Relaxed structures: VRh7

In VRh7, every Rh atom was replaced by Cu, Pd or Au. Each began in the structure of VRh7, and the atoms and the lattice relaxed within its symmetry.

VRh7 (Fm-3m), relaxed in LDA (Quantum ESPRESSO):
{"group": "Fm-3m", "cell": {"a": 7.491}, "sites": [["Rh", "4b", 0, 0, 0.5], ["Rh", "24d", 0, 0.25, 0.25], ["V", "4a", 0, 0, 0]]}

VRh7 (Fm-3m), relaxed in r2SCAN+rVV10 (our DFT code):
{"group": "Fm-3m", "cell": {"a": 7.551}, "sites": [["Rh", "4b", 0, 0, 0.5], ["Rh", "24d", 0, 0.25, 0.25], ["V", "4a", 0, 0, 0]]}

VRh7 (Fm-3m), relaxed in HISS (our DFT code):
{"group": "Fm-3m", "cell": {"a": 7.508}, "sites": [["Rh", "4b", 0, 0, 0.5], ["Rh", "24d", 0, 0.25, 0.25], ["V", "4a", 0, 0, 0]]}

VRh7 (Fm-3m), relaxed in vdW-DF-cx (SIESTA):
{"group": "Fm-3m", "cell": {"a": 7.567}, "sites": [["Rh", "4b", 0, 0, 0.5], ["Rh", "24d", 0, 0.25, 0.25], ["V", "4a", 0, 0, 0]]}

VPd7 (Fm-3m), spin-polarized, relaxed in r2SCAN+rVV10 (our DFT code):
{"group": "Fm-3m", "cell": {"a": 7.764}, "sites": [["Pd", "4b", 0, 0, 0.5], ["Pd", "24d", 0, 0.25, 0.25], ["V", "4a", 0, 0, 0]]}

VAu7 (Fm-3m), spin-polarized, relaxed in r2SCAN (our DFT code):
{"group": "Fm-3m", "cell": {"a": 8.22}, "sites": [["Au", "4b", 0, 0, 0.5], ["Au", "24d", 0, 0.25, 0.25], ["V", "4a", 0, 0, 0]]}

VAu7 (Fm-3m), spin-polarized, relaxed in LDA (Quantum ESPRESSO):
{"group": "Fm-3m", "cell": {"a": 8.053}, "sites": [["Au", "4b", 0, 0, 0.5], ["Au", "24d", 0, 0.25, 0.25], ["V", "4a", 0, 0, 0]]}

VAu7 (Fm-3m), spin-polarized, relaxed in r2SCAN+rVV10 (our DFT code):
{"group": "Fm-3m", "cell": {"a": 8.174}, "sites": [["Au", "4b", 0, 0, 0.5], ["Au", "24d", 0, 0.25, 0.25], ["V", "4a", 0, 0, 0]]}

VAu7 (Fm-3m), spin-polarized, relaxed in HSE06 (our DFT code):
{"group": "Fm-3m", "cell": {"a": 8.251}, "sites": [["Au", "4b", 0, 0, 0.5], ["Au", "24d", 0, 0.25, 0.25], ["V", "4a", 0, 0, 0]]}

VAu7 (Fm-3m), spin-polarized, relaxed in HISS (our DFT code):
{"group": "Fm-3m", "cell": {"a": 8.256}, "sites": [["Au", "4b", 0, 0, 0.5], ["Au", "24d", 0, 0.25, 0.25], ["V", "4a", 0, 0, 0]]}

VAu7 (Fm-3m), spin-polarized, relaxed in vdW-DF-cx (SIESTA):
{"group": "Fm-3m", "cell": {"a": 8.209}, "sites": [["Au", "4b", 0, 0, 0.5], ["Au", "24d", 0, 0.25, 0.25], ["V", "4a", 0, 0, 0]]}

VAu7 (Fm-3m), held on the lattice of VRh7, spin-polarized, relaxed in r2SCAN (our DFT code):
{"group": "Fm-3m", "cell": {"a": 7.574}, "sites": [["Au", "4b", 0, 0, 0.5], ["Au", "24d", 0, 0.25, 0.25], ["V", "4a", 0, 0, 0]]}

VAu7 (Fm-3m), held on the lattice of VRh7, spin-polarized, relaxed in PBEsol (our DFT code):
{"group": "Fm-3m", "cell": {"a": 7.536}, "sites": [["Au", "4b", 0, 0, 0.5], ["Au", "24d", 0, 0.25, 0.25], ["V", "4a", 0, 0, 0]]}

VAu7 (Fm-3m), held on the lattice of VRh7, spin-polarized, relaxed in r2SCAN+rVV10 (our DFT code):
{"group": "Fm-3m", "cell": {"a": 7.551}, "sites": [["Au", "4b", 0, 0, 0.5], ["Au", "24d", 0, 0.25, 0.25], ["V", "4a", 0, 0, 0]]}

VAu7 (Fm-3m), held on the lattice of VRh7, spin-polarized, relaxed in HSE06 (our DFT code):
{"group": "Fm-3m", "cell": {"a": 7.532}, "sites": [["Au", "4b", 0, 0, 0.5], ["Au", "24d", 0, 0.25, 0.25], ["V", "4a", 0, 0, 0]]}

VAu7 (Fm-3m), held on the lattice of VRh7, spin-polarized, relaxed in HISS (our DFT code):
{"group": "Fm-3m", "cell": {"a": 7.507}, "sites": [["Au", "4b", 0, 0, 0.5], ["Au", "24d", 0, 0.25, 0.25], ["V", "4a", 0, 0, 0]]}
